Relaxed structures: NbW4Mo

Films of NbW4Mo with (11-20) faces were cut to different thicknesses. Each has the bulk's composition, and bare surfaces. The in-plane lattice was held at the bulk's, and all atoms relaxed.

The (11-20) surface of NbW4Mo (P3m1), 4.5 Å film, relaxed in r2SCAN:
12
Lattice="5.5027 0 0 0 7.8083 0 0 0 15.2405" pbc="T T F"
Nb 2.759 3.91 6.408
Mo 0.936 1.284 6.587
W 3.666 1.274 6.615
W 0.002 3.914 6.607
W 1.834 6.528 6.638
W 4.559 6.515 6.608
W 0.002 0.01 8.633
W 1.834 2.624 8.603
W 4.559 2.611 8.633
W 3.666 5.178 8.626
Mo 0.936 5.189 8.653
Nb 2.759 0.006 8.833

The (11-20) surface of NbW4Mo (P3m1), 4.5 Å film, relaxed in PBEsol:
12
Lattice="5.4747 0 0 0 7.7612 0 0 0 15.2405" pbc="T T F"
Nb 2.743 3.885 6.43
Mo 0.928 1.279 6.593
W 3.646 1.266 6.617
W 0.002 3.889 6.607
W 1.827 6.49 6.636
W 4.541 6.476 6.606
W 0.002 0.008 8.633
W 1.827 2.609 8.605
W 4.541 2.595 8.635
W 3.646 5.147 8.623
Mo 0.928 5.159 8.647
Nb 2.743 0.005 8.81

The (11-20) surface of NbW4Mo (P3m1), 6.7 Å film, relaxed in r2SCAN:
18
Lattice="5.5027 0 0 0 7.8083 0 0 0 17.481" pbc="T T F"
Nb 2.762 3.908 6.412
Mo 0.898 1.312 6.571
W 3.671 1.28 6.574
W 0.008 3.907 6.595
W 1.829 6.528 6.575
W 4.59 6.492 6.584
Nb 2.749 0.001 8.74
W 1.826 2.611 8.74
W 4.561 2.618 8.74
Mo 0.943 5.188 8.74
W 3.677 5.2 8.74
W 5.5 7.805 8.74
Mo 0.898 1.312 10.91
W 3.671 1.28 10.907
W 0.008 3.907 10.886
W 1.829 6.528 10.906
W 4.59 6.492 10.897
Nb 2.762 3.908 11.069

The (11-20) surface of NbW4Mo (P3m1), 6.7 Å film, relaxed in PBEsol:
18
Lattice="5.4747 0 0 0 7.7612 0 0 0 17.481" pbc="T T F"
Nb 2.746 3.884 6.435
Mo 0.895 1.303 6.582
W 3.651 1.272 6.586
W 0.009 3.882 6.606
W 1.82 6.49 6.587
W 4.568 6.455 6.59
Nb 2.735 0 8.74
W 1.819 2.597 8.74
W 4.541 2.601 8.74
Mo 0.936 5.158 8.74
W 3.655 5.167 8.74
W 5.473 7.758 8.74
Mo 0.895 1.303 10.899
W 3.651 1.272 10.895
W 0.009 3.882 10.875
W 1.82 6.49 10.894
W 4.568 6.455 10.891
Nb 2.746 3.884 11.046

The (11-20) surface of NbW4Mo (P3m1), 9.0 Å film, relaxed in r2SCAN:
24
Lattice="5.5027 0 0 0 7.8083 0 0 0 19.7215" pbc="T T F"
Nb 2.764 3.907 6.421
Mo 0.907 1.306 6.557
W 3.677 1.277 6.582
W 0.006 3.911 6.586
W 1.822 6.527 6.587
W 4.583 6.499 6.574
W 1.823 2.604 8.713
W 4.578 2.608 8.725
Mo 0.923 5.198 8.728
W 3.678 5.205 8.721
W 0 7.807 8.74
Nb 2.751 0 8.75
Mo 0.923 1.294 10.994
W 3.678 1.301 11
W 0 3.902 10.981
Nb 2.751 3.904 10.971
W 1.823 6.509 11.008
W 4.578 6.512 10.997
W 0.006 0.007 13.135
W 1.822 2.623 13.134
W 4.583 2.595 13.147
W 3.677 5.181 13.14
Mo 0.907 5.21 13.164
Nb 2.764 0.003 13.301

The (11-20) surface of NbW4Mo (P3m1), 9.0 Å film, relaxed in PBEsol:
24
Lattice="5.4747 0 0 0 7.7612 0 0 0 19.7215" pbc="T T F"
Nb 2.747 3.883 6.45
Mo 0.904 1.298 6.578
W 3.656 1.271 6.599
W 0.007 3.887 6.602
W 1.814 6.487 6.604
W 4.56 6.461 6.589
W 1.816 2.589 8.723
W 4.556 2.592 8.733
Mo 0.917 5.168 8.736
W 3.658 5.173 8.729
W 0.001 7.759 8.747
Nb 2.737 0 8.757
Mo 0.917 1.287 10.986
W 3.658 1.292 10.992
W 0.001 3.879 10.974
Nb 2.737 3.88 10.964
W 1.816 6.47 10.999
W 4.556 6.472 10.989
W 0.007 0.006 13.119
W 1.814 2.606 13.118
W 4.56 2.581 13.133
Mo 0.904 5.178 13.143
W 3.656 5.151 13.123
Nb 2.747 0.002 13.271
